Relaxed structures: Fe5Co3Ni2

In Fe5Co3Ni2, every Fe atom was replaced by Al, Ru or Pd. Each began in the structure of Fe5Co3Ni2, and the atoms and the lattice relaxed within its symmetry.

Al5Co3Ni2 (Cmmm), relaxed in PBE:
{"group": "Cmmm", "cell": {"a": 4.082, "b": 20.454, "c": 2.831}, "sites": [["Al", "2b", 0, 0.5, 0], ["Al", "4i", 0, 0.0986, 0], ["Al", "4i", 0, 0.3011, 0], ["Co", "2d", 0, 0, 0.5], ["Co", "4j", 0, 0.4009, 0.5], ["Ni", "4j", 0, 0.1989, 0.5]]}

Pd5Co3Ni2 (Cmmm), held on the lattice of Fe5Co3Ni2, spin-polarized, relaxed in PBE:
{"group": "Cmmm", "cell": {"a": 3.845, "b": 19.19, "c": 3.117}, "sites": [["Co", "2d", 0, 0, 0.5], ["Co", "4j", 0, 0.3992, 0.5], ["Ni", "4j", 0, 0.1991, 0.5], ["Pd", "2b", 0, 0.5, 0], ["Pd", "4i", 0, 0.0994, 0], ["Pd", "4i", 0, 0.2995, 0]]}
